Relaxed structures: Ba3Fe2PbO9

One point defect at a time was put into Ba3Fe2PbO9: O vacancy (next to 2 Fe); Pb-on-Fe antisite. The perfect cell has 30 atoms. Its lattice was held, and the atoms relaxed.

A neutral O vacancy (next to 2 Fe) in Ba3Fe2PbO9 (P-3m1), 30-atom cell, spin-polarized, relaxed in r2SCAN:
{"group": "C2/m", "cell": {"a": 9.914, "b": 5.724, "c": 14.057, "beta": 90.0}, "sites": [["Ba", "2a", 0, 0, 0], ["Ba", "2c", 0, 0, 0.5], ["Ba", "4i", 0.1659, 0.5, 0.829], ["Ba", "4i", 0.1704, 0.5, 0.3411], ["Fe", "4i", 0.1624, 0.5, 0.5783], ["Fe", "4i", 0.1848, 0.5, 0.0864], ["O", "2d", 0, 0.5, 0.5], ["O", "4e", 0.25, 0.25, 0], ["O", "4f", 0.25, 0.25, 0.5], ["O", "4i", 0.17, 0, 0.833], ["O", "4i", 0.1822, 0, 0.3343], ["O", "8j", 0.0788, 0.2681, 0.15], ["O", "8j", 0.0821, 0.2623, 0.6603], ["Pb", "4i", 0.0066, 0, 0.2511]]}

A neutral O vacancy (next to 2 Fe) in Ba3Fe2PbO9 (P-3m1), 30-atom cell, spin-polarized, relaxed in PBEsol:
{"group": "C2/m", "cell": {"a": 9.842, "b": 5.682, "c": 14.009, "beta": 90.0}, "sites": [["Ba", "2a", 0, 0, 0], ["Ba", "2c", 0, 0, 0.5], ["Ba", "4i", 0.1688, 0.5, 0.1699], ["Ba", "4i", 0.1701, 0.5, 0.6548], ["Fe", "4i", 0.1629, 0.5, 0.4214], ["Fe", "4i", 0.1791, 0.5, 0.9182], ["O", "2d", 0, 0.5, 0.5], ["O", "4e", 0.25, 0.25, 0], ["O", "4f", 0.25, 0.25, 0.5], ["O", "4i", 0.1818, 0, 0.1668], ["O", "4i", 0.1852, 0, 0.6574], ["O", "8j", 0.0738, 0.2819, 0.8621], ["O", "8j", 0.0859, 0.2704, 0.3454], ["Pb", "4i", 0.0057, 0, 0.7495]]}

A neutral Pb-on-Fe antisite in Ba3Fe2PbO9 (P-3m1), 30-atom cell, spin-polarized, relaxed in r2SCAN:
30
Lattice="5.7241 0 0 -2.8621 4.9572 0 0 0 14.0572" pbc="T T T"
Fe 2.862 1.652 1.058
O 1.519 0.877 2.179
O 4.205 0.877 2.179
O 2.862 3.203 2.179
Ba 0 3.305 2.218
Pb 0 0 3.378
Ba 2.862 1.652 4.644
O 0 1.646 4.679
O -1.437 4.134 4.679
O 1.437 4.134 4.679
Pb 0 3.305 5.95
Ba 0 0 7.084
O 2.862 0.107 7.16
O 1.523 2.425 7.16
O 4.201 2.425 7.16
Fe 2.862 1.652 8.251
O 1.512 0.873 9.339
O 4.212 0.873 9.339
O 2.862 3.211 9.339
Ba 0 3.305 9.447
Pb 0 0 10.591
O 0 1.746 11.814
Ba 2.862 1.652 11.781
O -1.35 4.084 11.814
O 1.35 4.084 11.814
Fe 0 3.305 12.951
Ba 0 0 14.019
O -1.427 2.481 14.029
O 1.427 2.481 14.029
O 0 4.953 14.029

A neutral Pb-on-Fe antisite in Ba3Fe2PbO9 (P-3m1), 30-atom cell, spin-polarized, relaxed in PBEsol:
30
Lattice="5.6821 0 0 -2.841 4.9208 0 0 0 14.0087" pbc="T T T"
Fe 2.841 1.64 1.037
O 1.515 0.875 2.142
O 4.167 0.875 2.142
O 2.841 3.171 2.142
Ba 0 3.281 2.199
Pb 0 0 3.352
Ba 2.841 1.64 4.624
O 0 1.633 4.662
O -1.427 4.104 4.662
O 1.427 4.104 4.662
Pb 0 3.281 5.94
Ba 0 0 7.064
O 2.841 0.117 7.152
O 1.522 2.402 7.152
O 4.16 2.402 7.152
Fe 2.841 1.64 8.232
O 1.516 0.875 9.303
O 4.166 0.875 9.303
O 2.841 3.17 9.303
Ba 0 3.281 9.422
Pb 0 0 10.564
Ba 2.841 1.64 11.747
O 0 1.755 11.796
O -1.321 4.043 11.796
O 1.321 4.043 11.796
Fe 0 3.281 12.92
Ba 0 0 13.967
O -1.407 2.468 13.972
O 1.407 2.468 13.972
O 0 4.906 13.972
